Relaxed structures: In2Al2N3P

In In2Al2N3P, every P atom was replaced by As or Sb. Each began in the structure of In2Al2N3P, and the atoms and the lattice relaxed within its symmetry.

In2Al2N3P (Cm), relaxed in HISS+SOC (our DFT code):
{"group": "Cm", "cell": {"a": 12.628, "b": 3.48, "c": 5.988, "beta": 116.26}, "sites": [["Al", "2a", 0.0172, 0.5, 0.8531], ["Al", "2a", 0.2311, 0.5, 0.3629], ["In", "2a", 0.0006, 0, 0.3433], ["In", "2a", 0.2478, 0, 0.9378], ["N", "2a", 0.0578, 0, 0.7544], ["N", "2a", 0.0636, 0.5, 0.2056], ["N", "2a", 0.308, 0.5, 0.1617], ["P", "2a", 0.3139, 0, 0.6212]]}

In2Al2N3As (Cm), relaxed in r2SCAN (our DFT code):
{"group": "Cm", "cell": {"a": 12.808, "b": 3.538, "c": 6.092, "beta": 115.64}, "sites": [["Al", "2a", 0.0204, 0.5, 0.8567], ["Al", "2a", 0.2275, 0.5, 0.3547], ["As", "2a", 0.3154, 0, 0.6191], ["In", "2a", 0.2479, 0, 0.9413], ["In", "2a", 0.4998, 0.5, 0.3447], ["N", "2a", 0.0587, 0, 0.7592], ["N", "2a", 0.0629, 0.5, 0.2025], ["N", "2a", 0.3075, 0.5, 0.1619]]}

In2Al2N3As (Cm), relaxed in PBEsol (our DFT code):
{"group": "Cm", "cell": {"a": 12.805, "b": 3.521, "c": 6.083, "beta": 115.34}, "sites": [["Al", "2a", 0.0217, 0.5, 0.858], ["Al", "2a", 0.2259, 0.5, 0.3529], ["As", "2a", 0.317, 0, 0.6192], ["In", "2a", 0.2479, 0, 0.9403], ["In", "2a", 0.499, 0.5, 0.3456], ["N", "2a", 0.0593, 0, 0.7592], ["N", "2a", 0.0618, 0.5, 0.2033], ["N", "2a", 0.3075, 0.5, 0.1616]]}

In2Al2N3As (Cm), relaxed in BEEF-vdW (VASP):
{"group": "Cm", "cell": {"a": 13.038, "b": 3.564, "c": 6.193, "beta": 115.79}, "sites": [["Al", "2a", 0.0207, 0.5, 0.8571], ["Al", "2a", 0.2274, 0.5, 0.3537], ["As", "2a", 0.316, 0, 0.6214], ["In", "2a", 0.2468, 0, 0.9399], ["In", "2a", 0.4997, 0.5, 0.3433], ["N", "2a", 0.058, 0, 0.7601], ["N", "2a", 0.0643, 0.5, 0.2007], ["N", "2a", 0.307, 0.5, 0.1638]]}

In2Al2N3As (Cm), relaxed in HSE06 (our DFT code):
{"group": "Cm", "cell": {"a": 12.756, "b": 3.541, "c": 6.066, "beta": 115.51}, "sites": [["Al", "2a", 0.0209, 0.5, 0.8576], ["Al", "2a", 0.2272, 0.5, 0.3544], ["As", "2a", 0.3157, 0, 0.6175], ["In", "2a", 0.2482, 0, 0.9416], ["In", "2a", 0.4995, 0.5, 0.3454], ["N", "2a", 0.0592, 0, 0.7591], ["N", "2a", 0.0621, 0.5, 0.2042], ["N", "2a", 0.3073, 0.5, 0.1601]]}

In2Al2N3As (Cm), relaxed in HISS+SOC (our DFT code):
{"group": "Cm", "cell": {"a": 12.688, "b": 3.521, "c": 6.029, "beta": 115.64}, "sites": [["Al", "2a", 0.0206, 0.5, 0.8569], ["Al", "2a", 0.2274, 0.5, 0.3551], ["As", "2a", 0.3153, 0, 0.6185], ["In", "2a", 0.2484, 0, 0.9421], ["In", "2a", 0.4994, 0.5, 0.3447], ["N", "2a", 0.0597, 0, 0.7579], ["N", "2a", 0.0619, 0.5, 0.2047], ["N", "2a", 0.3073, 0.5, 0.1601]]}

In2Al2N3As (Cm), relaxed in LDA (SIESTA):
{"group": "Cm", "cell": {"a": 12.735, "b": 3.504, "c": 6.049, "beta": 115.24}, "sites": [["Al", "2a", 0.0214, 0.5, 0.8573], ["Al", "2a", 0.2261, 0.5, 0.3541], ["As", "2a", 0.3171, 0, 0.619], ["In", "2a", 0.2477, 0, 0.9404], ["In", "2a", 0.499, 0.5, 0.3451], ["N", "2a", 0.059, 0, 0.7587], ["N", "2a", 0.0621, 0.5, 0.2033], ["N", "2a", 0.3075, 0.5, 0.162]]}

In2Al2N3Sb (Cm), unstable to distortion according to a learned potential, relaxed in PBEsol (our DFT code):
{"group": "Cm", "cell": {"a": 13.482, "b": 3.399, "c": 6.462, "beta": 114.59}, "sites": [["Al", "2a", 0.033, 0.5, 0.8676], ["Al", "2a", 0.2131, 0.5, 0.3196], ["In", "2a", 0.2442, 0, 0.9485], ["In", "2a", 0.4954, 0.5, 0.3378], ["N", "2a", 0.0609, 0.5, 0.1898], ["N", "2a", 0.066, 0, 0.77], ["N", "2a", 0.3048, 0.5, 0.1702], ["Sb", "2a", 0.3225, 0, 0.6364]]}

In2Al2N3Sb (Cm), unstable to distortion according to a learned potential, relaxed in BEEF-vdW (VASP):
{"group": "Cm", "cell": {"a": 13.639, "b": 3.453, "c": 6.684, "beta": 114.58}, "sites": [["Al", "2a", 0.0327, 0.5, 0.8729], ["Al", "2a", 0.2151, 0.5, 0.318], ["In", "2a", 0.2435, 0, 0.9456], ["In", "2a", 0.495, 0.5, 0.3269], ["N", "2a", 0.0636, 0.5, 0.1869], ["N", "2a", 0.0662, 0, 0.7893], ["N", "2a", 0.3031, 0.5, 0.1661], ["Sb", "2a", 0.3208, 0, 0.6342]]}

In2Al2N3Sb (Cm), unstable to distortion according to a learned potential, relaxed in HSE06 (our DFT code):
{"group": "Cm", "cell": {"a": 13.482, "b": 3.393, "c": 6.517, "beta": 114.66}, "sites": [["Al", "2a", 0.033, 0.5, 0.8693], ["Al", "2a", 0.2139, 0.5, 0.318], ["In", "2a", 0.2435, 0, 0.9482], ["In", "2a", 0.4951, 0.5, 0.3323], ["N", "2a", 0.0621, 0.5, 0.1904], ["N", "2a", 0.0667, 0, 0.7766], ["N", "2a", 0.3042, 0.5, 0.168], ["Sb", "2a", 0.3215, 0, 0.6373]]}

In2Al2N3Sb (Cm), unstable to distortion according to a learned potential, relaxed in HISS+SOC (our DFT code):
{"group": "Cm", "cell": {"a": 13.108, "b": 3.515, "c": 6.268, "beta": 114.59}, "sites": [["Al", "2a", 0.0299, 0.5, 0.8631], ["Al", "2a", 0.217, 0.5, 0.3309], ["In", "2a", 0.2469, 0, 0.9527], ["In", "2a", 0.4968, 0.5, 0.3396], ["N", "2a", 0.0597, 0.5, 0.1966], ["N", "2a", 0.065, 0, 0.7661], ["N", "2a", 0.3057, 0.5, 0.1641], ["Sb", "2a", 0.3191, 0, 0.6268]]}

In2Al2N3Sb (Cm), unstable to distortion according to a learned potential, relaxed in LDA (SIESTA):
{"group": "Cm", "cell": {"a": 13.453, "b": 3.38, "c": 6.429, "beta": 114.81}, "sites": [["Al", "2a", 0.0324, 0.5, 0.8656], ["Al", "2a", 0.2136, 0.5, 0.321], ["In", "2a", 0.2436, 0, 0.949], ["In", "2a", 0.4962, 0.5, 0.3387], ["N", "2a", 0.0615, 0.5, 0.1888], ["N", "2a", 0.0653, 0, 0.7669], ["N", "2a", 0.3051, 0.5, 0.1718], ["Sb", "2a", 0.3222, 0, 0.6382]]}

In2Al2N3As (Cm), held on the lattice of In2Al2N3P, relaxed in r2SCAN (our DFT code):
{"group": "Cm", "cell": {"a": 12.729, "b": 3.505, "c": 6.04, "beta": 116.27}, "sites": [["Al", "2a", 0.0204, 0.5, 0.8554], ["Al", "2a", 0.2271, 0.5, 0.3545], ["As", "2a", 0.3152, 0, 0.6201], ["In", "2a", 0.0004, 0, 0.3448], ["In", "2a", 0.2483, 0, 0.9417], ["N", "2a", 0.0584, 0, 0.758], ["N", "2a", 0.062, 0.5, 0.2019], ["N", "2a", 0.3079, 0.5, 0.1637]]}

In2Al2N3As (Cm), held on the lattice of In2Al2N3P, relaxed in PBEsol (our DFT code):
{"group": "Cm", "cell": {"a": 12.695, "b": 3.501, "c": 6.019, "beta": 115.98}, "sites": [["Al", "2a", 0.0219, 0.5, 0.8571], ["Al", "2a", 0.2256, 0.5, 0.3529], ["As", "2a", 0.3168, 0, 0.6188], ["In", "2a", 0.2488, 0, 0.9408], ["In", "2a", 0.4996, 0.5, 0.3461], ["N", "2a", 0.059, 0, 0.7588], ["N", "2a", 0.0605, 0.5, 0.2032], ["N", "2a", 0.3077, 0.5, 0.1624]]}

In2Al2N3As (Cm), held on the lattice of In2Al2N3P, relaxed in BEEF-vdW (VASP):
{"group": "Cm", "cell": {"a": 12.902, "b": 3.538, "c": 6.114, "beta": 116.45}, "sites": [["Al", "2a", 0.0207, 0.5, 0.8557], ["Al", "2a", 0.2271, 0.5, 0.3538], ["As", "2a", 0.3157, 0, 0.6212], ["In", "2a", 0.0005, 0, 0.3439], ["In", "2a", 0.2476, 0, 0.9409], ["N", "2a", 0.0577, 0, 0.7588], ["N", "2a", 0.063, 0.5, 0.2006], ["N", "2a", 0.3077, 0.5, 0.1651]]}

In2Al2N3As (Cm), held on the lattice of In2Al2N3P, relaxed in HSE06 (our DFT code):
{"group": "Cm", "cell": {"a": 12.694, "b": 3.502, "c": 6.022, "beta": 116.21}, "sites": [["Al", "2a", 0.0209, 0.5, 0.8562], ["Al", "2a", 0.2269, 0.5, 0.3541], ["As", "2a", 0.3155, 0, 0.6193], ["In", "2a", 0.0001, 0, 0.3452], ["In", "2a", 0.2485, 0, 0.9417], ["N", "2a", 0.0589, 0, 0.7577], ["N", "2a", 0.0614, 0.5, 0.2033], ["N", "2a", 0.3078, 0.5, 0.1624]]}

In2Al2N3As (Cm), held on the lattice of In2Al2N3P, relaxed in HISS+SOC (our DFT code):
{"group": "Cm", "cell": {"a": 12.633, "b": 3.48, "c": 5.989, "beta": 116.31}, "sites": [["Al", "2a", 0.0206, 0.5, 0.8556], ["Al", "2a", 0.2272, 0.5, 0.3548], ["As", "2a", 0.3152, 0, 0.6204], ["In", "2a", 0.2486, 0, 0.9422], ["In", "2a", 0.5, 0.5, 0.3444], ["N", "2a", 0.0594, 0, 0.7565], ["N", "2a", 0.0613, 0.5, 0.2038], ["N", "2a", 0.3077, 0.5, 0.1623]]}

In2Al2N3As (Cm), held on the lattice of In2Al2N3P, relaxed in LDA (SIESTA):
{"group": "Cm", "cell": {"a": 12.631, "b": 3.48, "c": 5.981, "beta": 115.85}, "sites": [["Al", "2a", 0.0215, 0.5, 0.8563], ["Al", "2a", 0.2258, 0.5, 0.3542], ["As", "2a", 0.317, 0, 0.6188], ["In", "2a", 0.2484, 0, 0.9409], ["In", "2a", 0.4996, 0.5, 0.3454], ["N", "2a", 0.0588, 0, 0.7582], ["N", "2a", 0.061, 0.5, 0.2032], ["N", "2a", 0.3078, 0.5, 0.1631]]}
